Relaxed structures: TaVN2

Hydrostatic pressure was applied to TaVN2. The atoms and the lattice relaxed at each pressure.

TaVN2 (P3m1), at 1.5 GPa, relaxed in PBEsol (VASP):
{"group": "P3m1", "cell": {"a": 3.051, "c": 5.724}, "sites": [["N", "1a", 0, 0, 0.4967], ["N", "1c", "2/3", "1/3", 0.0448], ["Ta", "1a", 0, 0, 0.8445], ["V", "1c", "2/3", "1/3", 0.364]]}

TaVN2 (P3m1), at 3 GPa, relaxed in PBEsol (VASP):
{"group": "P3m1", "cell": {"a": 3.043, "c": 5.72}, "sites": [["N", "1a", 0, 0, 0.4968], ["N", "1c", "2/3", "1/3", 0.0451], ["Ta", "1a", 0, 0, 0.8444], ["V", "1c", "2/3", "1/3", 0.3638]]}

TaVN2 (P3m1), at 4.5 GPa, relaxed in PBEsol (VASP):
{"group": "P3m1", "cell": {"a": 3.035, "c": 5.716}, "sites": [["N", "1a", 0, 0, 0.4968], ["N", "1c", "2/3", "1/3", 0.0453], ["Ta", "1a", 0, 0, 0.8442], ["V", "1c", "2/3", "1/3", 0.3636]]}
